Computed properties of SrMgAlSi3 (P3m1)

SrMgAlSi3 was built from SrMgGa4 (P-6m2) by replacing Ga by Si, then replacing 25% of the Si by Al in an ordered pattern.

Method
We optimised the atoms and lattice with plane-wave r2SCAN in VASP, keeping the symmetry. We then ran the hybrid HSE06 (VASP) on the result. For comparison we relaxed it with PBEsol (VASP) and the machine-learned potential PET-MAD-S 1.6.

Computing times, on virtual CPUs of a shared Intel Xeon server
Method | k-points | One run
r2SCAN (VASP) | 9×9×6 | not given
r2SCAN (GPAW) | 9×9×6 | 1.8 min on 4 CPUs
PBEsol (VASP) | 9×9×6 | not given
HSE06 (VASP) | 8×8×6 | not given
PET-MAD-S 1.6 | n/a | under 1 s on 1 CPU
One run is the wall time to compute the 6-atom cell from scratch, at fixed geometry with those k-points, plus any analysis of its bands, orbitals and charges, which differs between methods. HSE06 (VASP) takes its exact exchange from every second k-point along each axis.

HSE06 tends to make a metal's bands too wide and its moments too large, so a GGA is often nearer to measurement. The density of states is a broadened average over interpolated bands, and can be 20% or more from the value at the Fermi level itself.

Structure
{"space_group": "P3m1 (No. 156)", "abc_angstrom": [4.511, 4.511, 6.835], "angles": [90, 90, 120], "sites": [["Mg", "1a", 0, 0, 0.5086], ["Al", "1b", 0.3333, 0.6667, 0.3308], ["Si", "1b", 0.3333, 0.6667, 0.7032], ["Si", "1c", 0.6667, 0.3333, 0.302], ["Si", "1c", 0.6667, 0.3333, 0.6597], ["Sr", "1a", 0, 0, 0.9956]]}

Properties
Method | Formation energy (eV/atom) | Volume per atom (Å³) | Bulk modulus (GPa) | Density of states within 0.4 eV of E_F (states/eV per atom)
r2SCAN | −0.131 | 20.08 | n/a | 0.34
HSE06 | n/a | n/a | n/a | 0.29
PBEsol | −0.193 | 19.55 | n/a | 0.38
PET-MAD-S 1.6 | −0.117 | 20.16 | 51 | n/a

It has no band gap in r2SCAN. It has none in HSE06 either. VdW-DF2 in the program VASP disagrees on the volume per atom, giving 21.76 Å³.

Stability
At 0 K, PET-MAD-S 1.6 finds no imaginary vibration in a supercell of 48 atoms. Its r2SCAN energy of mixing from SrMgSi4 and SrMgAl4 in the P6/mmm structure is −49 meV/atom.